Relaxed structures: Sr2LaCoMnO7

One point defect at a time was put into Sr2LaCoMnO7: O vacancy (next to 1 Co); Sr vacancy (9-fold site). The perfect cell has 48 atoms. Its lattice was held, and the atoms relaxed.

A neutral O vacancy (next to 1 Co) in Sr2LaCoMnO7 (I4mm), 48-atom cell, spin-polarized, relaxed in PBEsol:
47
Lattice="-7.5889 0 0 0 -7.5889 0 -1.8972 1.8972 9.8883" pbc="T T T"
Sr -7.591 -3.792 0.036
Sr -3.795 0 0.08
O -7.594 -5.695 1.639
O -5.688 -3.789 1.639
O -1.901 -3.796 1.65
O -7.587 -1.893 1.65
Mn -5.692 -5.691 1.675
O -3.79 -5.701 1.678
Mn -1.898 -5.692 1.708
Mn -5.691 -1.897 1.708
O -3.797 -1.888 1.68
Mn -1.898 -1.896 1.686
O -5.683 -0.005 1.678
O -1.906 0.002 1.68
O -5.709 -5.675 3.508
O -1.886 -1.908 3.539
O -1.881 -5.681 3.589
Sr -7.599 -3.785 3.557
Sr -3.785 -3.785 3.553
O -5.702 -1.913 3.589
Sr -7.598 -0.01 3.553
Sr -3.786 -0.009 3.576
Co -5.692 -5.691 5.388
Co -1.896 -1.899 5.425
Co -1.895 -5.691 5.518
Co -5.692 -1.899 5.518
O -3.8 -1.9 5.547
O -1.895 0.005 5.547
O -1.899 -3.801 5.556
O -7.583 -1.895 5.556
O -7.548 -5.694 5.726
O -3.834 -5.693 5.71
O -5.689 -3.835 5.726
O -5.691 0.04 5.71
La -7.668 -3.716 7.164
La -3.714 -3.716 7.167
La -7.668 -0.081 7.167
La -3.714 -0.08 7.163
O -1.903 -5.695 7.463
O -5.688 -1.891 7.463
O -1.9 -1.894 7.487
O -7.553 -3.831 9.511
O -3.827 -3.826 9.532
O -7.558 0.033 9.532
O -3.828 0.034 9.518
Sr -5.69 -1.897 9.879
Sr -1.898 1.896 9.879

A neutral O vacancy (next to 1 Co) in Sr2LaCoMnO7 (I4mm), 48-atom cell, spin-polarized, relaxed in r2SCAN:
47
Lattice="-7.6312 0 0 0 -7.6312 0 -1.9078 1.9078 10.0092" pbc="T T T"
Sr -7.63 -3.816 0.041
Sr -3.815 0 0.081
O -7.629 -5.726 1.663
Mn -5.72 -5.727 1.708
O -3.814 -5.734 1.697
Mn -1.908 -5.726 1.723
O -5.721 -3.818 1.663
O -1.909 -3.82 1.652
O -7.627 -1.907 1.652
Mn -5.721 -1.908 1.723
O -3.818 -1.897 1.701
Mn -1.909 -1.907 1.702
O -5.713 -0.002 1.697
O -1.918 0.002 1.701
O -1.884 -1.931 3.533
O -5.727 -5.72 3.551
O -1.89 -5.705 3.579
Sr -7.638 -3.809 3.595
Sr -3.805 -3.819 3.59
O -5.742 -1.926 3.579
Sr -7.628 -0.01 3.59
Sr -3.816 0.001 3.618
Co -5.735 -5.711 5.526
Co -1.909 -1.906 5.478
Co -1.907 -5.724 5.571
O -1.898 -3.817 5.612
O -7.63 -1.918 5.612
Co -5.722 -1.909 5.571
O -3.819 -1.913 5.565
O -1.903 0.003 5.565
O -7.548 -5.71 5.827
O -3.886 -5.71 5.781
O -5.737 -3.899 5.827
O -5.737 0.07 5.781
La -7.718 -3.729 7.288
La -3.744 -3.724 7.276
La -7.723 -0.071 7.276
La -3.733 -0.083 7.268
O -1.91 -5.747 7.609
O -5.699 -1.905 7.609
O -1.927 -1.889 7.616
O -7.594 -3.853 9.647
O -3.855 -3.861 9.631
O -7.586 0.039 9.631
O -3.861 0.046 9.622
Sr -5.723 -1.905 10.008
Sr -1.911 1.907 10.008

A neutral Sr vacancy (9-fold site) in Sr2LaCoMnO7 (I4mm), 48-atom cell, spin-polarized, relaxed in PBEsol:
47
Lattice="-7.5889 0 0 0 -7.5889 0 -1.8972 1.8972 9.8883" pbc="T T T"
Sr -7.586 -3.792 0.007
Sr -7.588 -0.001 0.016
Sr -3.797 -0.003 0.007
Mn -5.66 -5.661 1.575
Mn -1.927 -5.662 1.576
Mn -5.663 -1.926 1.584
Mn -1.928 -1.929 1.575
O -7.59 -5.692 1.711
O -3.794 -5.748 1.732
O -5.749 -3.797 1.725
O -1.841 -3.795 1.732
O -7.592 -1.896 1.709
O -3.792 -1.839 1.725
O -5.693 0.003 1.709
O -1.897 0.001 1.711
Sr -7.592 -3.798 3.549
Sr -3.794 -3.795 3.455
Sr -7.591 0.002 3.526
Sr -3.791 0.003 3.549
O -5.691 -5.688 3.606
O -1.9 -5.688 3.615
O -5.685 -1.904 3.573
O -1.901 -1.898 3.606
Co -5.686 -5.687 5.442
Co -5.686 -1.903 5.427
Co -1.902 -1.903 5.442
Co -1.903 -5.686 5.463
O -7.587 -5.69 5.623
O -3.797 -5.694 5.628
O -5.692 -3.801 5.584
O -1.895 -3.792 5.628
O -7.594 -1.899 5.574
O -3.788 -1.897 5.584
O -5.69 0.005 5.574
O -1.899 -0.002 5.623
La -7.563 -3.769 7.217
La -3.818 -3.771 7.213
La -7.565 -0.024 7.212
La -3.82 -0.026 7.217
O -5.693 -1.896 7.34
O -5.69 -5.693 7.45
O -1.9 -5.689 7.442
O -1.896 -1.899 7.45
O -7.658 -3.866 9.617
O -3.725 -3.864 9.618
O -7.663 0.074 9.612
O -3.723 0.07 9.617
